Trigonal K2Co2B2O7 from first principles

The starting structure is that of Na2Al2B2O7 (P-31c), with Al replaced by Co, and Na replaced by K.

VASP relaxed the atoms and the lattice in PBE+U, with PBE PAW potentials (B, O, K_sv, Co), a 520 eV cutoff, Gaussian smearing of 0.05 eV, U = 3.32 eV on Co d and 5×5×2 k-points along the computed cell's own vectors. r2SCAN was run once at that geometry, with no U, from the same starting spins. The spins are collinear and spin–orbit coupling is left out, so no moment has an orbital part. An atom's moment is the part within a sphere round it, so the atoms' moments needn't add up to the cell's. In a test, such moments on V to Ni lay typically 0.2 to 0.4 μB from measured ordered moments. In a test, a search of spin orders like the one below ended with antiparallel spins for three in four known antiferromagnets, and with parallel ones for seven in eight ferromagnets.

Computing times, on virtual CPUs of a shared Intel Xeon server
Method | k-points | Work | Runs | Total CPU time
PBE+U (VASP) | 5×5×2 | 1 cell of 26 atoms, relaxed | 13 | 9.2 h
r2SCAN (VASP) | 5×5×2 | 1 cell of 26 atoms, fixed geometry | 1 | 4.6 h
A total includes any relaxation, mostly from another method's geometry, and further runs for band edges, spin states, other properties or references, whose cells and meshes can differ.

The PBE+U formation energy is against the pure elements, each relaxed by the same method but with no U on Co. It includes the fitted corrections of Wang et al. (2021) that the Materials Project uses: −0.687 eV for each O and −1.638 eV for each Co. In a test on known compounds, such values lay typically 0.05 eV per atom from measured enthalpies, and over 0.18 in one case of ten. It doesn't show whether the crystal is stable against other compounds.

The crystal is trigonal (P-31c). Its 26-atom cell in JSON:
{"lattice_angstrom": [[5.1428, 0.0, 0.0], [-2.5714, 4.4538, 0.0], [0.0, 0.0, 17.0692]], "species": ["B", "B", "B", "B", "O", "O", "O", "O", "O", "O", "O", "O", "O", "O", "O", "O", "O", "O", "K", "K", "K", "K", "Co", "Co", "Co", "Co"], "fractional": [[0.6667, 0.3333, 0.8859], [0.3333, 0.6667, 0.3859], [0.3333, 0.6667, 0.1141], [0.6667, 0.3333, 0.6141], [0.9499, 0.5856, 0.8866], [0.4144, 0.0501, 0.6134], [0.9499, 0.3643, 0.6134], [0.3643, 0.4144, 0.3866], [0.0501, 0.6357, 0.3866], [0.6357, 0.0501, 0.8866], [0.5856, 0.6357, 0.1134], [0.0501, 0.4144, 0.1134], [0.3643, 0.9499, 0.1134], [0.6357, 0.5856, 0.6134], [0.4144, 0.3643, 0.8866], [0.5856, 0.9499, 0.3866], [0.6667, 0.3333, 0.25], [0.3333, 0.6667, 0.75], [0.0, 0.0, 0.25], [0.0, 0.0, 0.5], [0.0, 0.0, 0.0], [0.0, 0.0, 0.75], [0.3333, 0.6667, 0.6437], [0.6667, 0.3333, 0.1437], [0.3333, 0.6667, 0.8563], [0.6667, 0.3333, 0.3563]]}

Spin moments in μB, in the same order of atoms:
PBE+U: 0.02 −0.02 −0.02 0.02 0.17 0.17 0.17 −0.17 −0.17 0.17 −0.17 −0.17 −0.17 0.17 0.17 −0.17 −0.56 0.56 0.00 0.00 0.00 0.00 3.01 −3.01 3.01 −3.01
r2SCAN: 0.02 −0.02 −0.02 0.02 0.18 0.18 0.18 −0.18 −0.18 0.18 −0.18 −0.18 −0.18 0.18 0.18 −0.18 −0.58 0.58 0.00 0.00 0.00 0.00 2.99 −2.99 2.99 −2.99

Property | Method and value
Net spin moment of the 26-atom cell | PBE+U gives 0.00 μB, r2SCAN gives 0.00 μB
Formation energy | PBE+U gives −2.060 eV/atom
Volume | PBE+U gives 15.04 Å³ per atom

In PBE+U the state given has antiparallel spins that cancel, and a gap at the computed k-points. Its spins started with sizes of 0.6 μB on Co. The crystal was first relaxed from a start with parallel spins, and two other patterns of signs were then tried at that geometry. The lower lay 181 meV per atom of Co below the first state, so it was relaxed in its turn and is the one given. The first had parallel spins, with a net moment of 8.06 μB for this cell. An order that wasn't tried may lie lower. The relaxation kept the symmetry of the atoms and their starting spins. Any distortions of under 0.02 Å were then averaged out.